Relaxed structures: Hf2TiGeO8

A uniaxial stress strained Hf2TiGeO8 along [001]. Positive strain is tensile. Indices refer to the conventional cell of the ordered crystal (P2). The atoms and the rest of the lattice relaxed, so that the only stress is the imposed one.

Hf2TiGeO8 (P2), relaxed in r2SCAN (VASP):
{"group": "P2", "cell": {"a": 5.428, "b": 5.445, "c": 5.692, "beta": 118.07}, "sites": [["Ge", "1b", 0, 0.8773, 0.5], ["Hf", "1c", 0.5, 0.6315, 0], ["Hf", "1d", 0.5, 0.3688, 0.5], ["O", "2e", 0.1897, 0.8839, 0.8926], ["O", "2e", 0.1971, 0.1124, 0.4124], ["O", "2e", 0.2806, 0.637, 0.5802], ["O", "2e", 0.2886, 0.3677, 0.0892], ["Ti", "1a", 0, 0.1203, 0]]}

Hf2TiGeO8 (P2), relaxed in PBEsol (GPAW):
{"group": "P2", "cell": {"a": 5.446, "b": 5.464, "c": 5.706, "beta": 118.06}, "sites": [["Ge", "1b", 0, 0.878, 0.5], ["Hf", "1c", 0.5, 0.631, 0], ["Hf", "1d", 0.5, 0.369, 0.5], ["O", "2e", 0.1889, 0.8847, 0.892], ["O", "2e", 0.1963, 0.1126, 0.4097], ["O", "2e", 0.281, 0.637, 0.5803], ["O", "2e", 0.2873, 0.3666, 0.0881], ["Ti", "1a", 0, 0.1203, 0]]}

Hf2TiGeO8 (P2), -1.5% uniaxial strain along [001], relaxed in r2SCAN (VASP):
{"group": "P2", "cell": {"a": 5.43, "b": 5.468, "c": 5.605, "beta": 117.48}, "sites": [["Ge", "1b", 0, 0.874, 0.5], ["Hf", "1c", 0.5, 0.6357, 0], ["Hf", "1d", 0.5, 0.3649, 0.5], ["O", "2e", 0.1914, 0.8869, 0.8931], ["O", "2e", 0.1991, 0.1091, 0.4133], ["O", "2e", 0.2786, 0.6337, 0.5772], ["O", "2e", 0.2866, 0.3708, 0.0863], ["Ti", "1a", 0, 0.1245, 0]]}

Hf2TiGeO8 (P2), -1.5% uniaxial strain along [001], relaxed in PBEsol (GPAW):
{"group": "P2", "cell": {"a": 5.448, "b": 5.488, "c": 5.621, "beta": 117.46}, "sites": [["Ge", "1b", 0, 0.8746, 0.5], ["Hf", "1c", 0.5, 0.6353, 0], ["Hf", "1d", 0.5, 0.365, 0.5], ["O", "2e", 0.1906, 0.8878, 0.8926], ["O", "2e", 0.1983, 0.1091, 0.4106], ["O", "2e", 0.2789, 0.6336, 0.5773], ["O", "2e", 0.2854, 0.3698, 0.0852], ["Ti", "1a", 0, 0.1246, 0]]}

Hf2TiGeO8 (P2), -0.75% uniaxial strain along [001], relaxed in r2SCAN (VASP):
{"group": "P2", "cell": {"a": 5.429, "b": 5.457, "c": 5.648, "beta": 117.78}, "sites": [["Ge", "1b", 0, 0.8758, 0.5], ["Hf", "1c", 0.5, 0.6335, 0], ["Hf", "1d", 0.5, 0.3669, 0.5], ["O", "2e", 0.1906, 0.8854, 0.8928], ["O", "2e", 0.1982, 0.1107, 0.4129], ["O", "2e", 0.2796, 0.6353, 0.5786], ["O", "2e", 0.2875, 0.3692, 0.0877], ["Ti", "1a", 0, 0.1224, 0]]}

Hf2TiGeO8 (P2), -0.75% uniaxial strain along [001], relaxed in PBEsol (GPAW):
{"group": "P2", "cell": {"a": 5.447, "b": 5.476, "c": 5.664, "beta": 117.76}, "sites": [["Ge", "1b", 0, 0.8763, 0.5], ["Hf", "1c", 0.5, 0.6332, 0], ["Hf", "1d", 0.5, 0.367, 0.5], ["O", "2e", 0.1898, 0.8863, 0.8923], ["O", "2e", 0.1973, 0.1108, 0.4102], ["O", "2e", 0.2799, 0.6353, 0.5788], ["O", "2e", 0.2863, 0.3682, 0.0867], ["Ti", "1a", 0, 0.1224, 0]]}

Hf2TiGeO8 (P2), +0.75% uniaxial strain along [001], relaxed in r2SCAN (VASP):
{"group": "P2", "cell": {"a": 5.426, "b": 5.433, "c": 5.726, "beta": 118.2}, "sites": [["Ge", "1d", 0.5, 0.1212, 0.5], ["Hf", "1b", 0, 0.6294, 0.5], ["Hf", "1c", 0.5, 0.3705, 0], ["O", "2e", 0.1988, 0.6337, 0.9093], ["O", "2e", 0.2157, 0.886, 0.4119], ["O", "2e", 0.2966, 0.1175, 0.1076], ["O", "2e", 0.3001, 0.3615, 0.5817], ["Ti", "1a", 0, 0.8815, 0]]}

Hf2TiGeO8 (P2), +0.75% uniaxial strain along [001], relaxed in PBEsol (GPAW):
{"group": "P2", "cell": {"a": 5.445, "b": 5.452, "c": 5.742, "beta": 118.21}, "sites": [["Ge", "1d", 0.5, 0.1202, 0.5], ["Hf", "1b", 0, 0.6289, 0.5], ["Hf", "1c", 0.5, 0.3711, 0], ["O", "2e", 0.1988, 0.6351, 0.9103], ["O", "2e", 0.2141, 0.8855, 0.4092], ["O", "2e", 0.2962, 0.1171, 0.1083], ["O", "2e", 0.2998, 0.3612, 0.5819], ["Ti", "1a", 0, 0.8818, 0]]}

Hf2TiGeO8 (P2), +1.5% uniaxial strain along [001], relaxed in r2SCAN (VASP):
{"group": "P2", "cell": {"a": 5.425, "b": 5.421, "c": 5.724, "beta": 117.66}, "sites": [["Ge", "1a", 0, 0.1191, 0], ["Hf", "1b", 0, 0.3727, 0.5], ["Hf", "1c", 0.5, 0.6272, 0], ["O", "2e", 0.1995, 0.3596, 0.9168], ["O", "2e", 0.2042, 0.1194, 0.3922], ["O", "2e", 0.2837, 0.8841, 0.0886], ["O", "2e", 0.3015, 0.6356, 0.5922], ["Ti", "1d", 0.5, 0.8837, 0.5]]}

Hf2TiGeO8 (P2), +1.5% uniaxial strain along [001], relaxed in PBEsol (GPAW):
{"group": "P2", "cell": {"a": 5.443, "b": 5.439, "c": 5.74, "beta": 117.68}, "sites": [["Ge", "1a", 0, 0.1185, 0], ["Hf", "1b", 0, 0.3732, 0.5], ["Hf", "1c", 0.5, 0.6269, 0], ["O", "2e", 0.1999, 0.3593, 0.9165], ["O", "2e", 0.2047, 0.1189, 0.3914], ["O", "2e", 0.2853, 0.8836, 0.0914], ["O", "2e", 0.3016, 0.6369, 0.5912], ["Ti", "1d", 0.5, 0.8839, 0.5]]}

Hf2TiGeO8 (P2), +1.5% uniaxial strain along [001], other dimensions held, relaxed in r2SCAN (VASP):
{"group": "P2", "cell": {"a": 5.446, "b": 5.445, "c": 5.752, "beta": 117.97}, "sites": [["Ge", "1a", 0, 0.1204, 0], ["Hf", "1b", 0, 0.3713, 0.5], ["Hf", "1c", 0.5, 0.6287, 0], ["O", "2e", 0.1991, 0.3609, 0.9165], ["O", "2e", 0.2035, 0.1182, 0.3918], ["O", "2e", 0.2846, 0.8853, 0.0892], ["O", "2e", 0.3018, 0.6343, 0.5924], ["Ti", "1d", 0.5, 0.8824, 0.5]]}

Hf2TiGeO8 (P2), +1.5% uniaxial strain along [001], other dimensions held, relaxed in PBEsol (GPAW):
{"group": "P2", "cell": {"a": 5.464, "b": 5.464, "c": 5.77, "beta": 118.0}, "sites": [["Ge", "1a", 0, 0.1196, 0], ["Hf", "1b", 0, 0.3719, 0.5], ["Hf", "1c", 0.5, 0.6283, 0], ["O", "2e", 0.1994, 0.3607, 0.9161], ["O", "2e", 0.2038, 0.1177, 0.391], ["O", "2e", 0.2863, 0.8849, 0.092], ["O", "2e", 0.302, 0.6356, 0.5914], ["Ti", "1d", 0.5, 0.8826, 0.5]]}
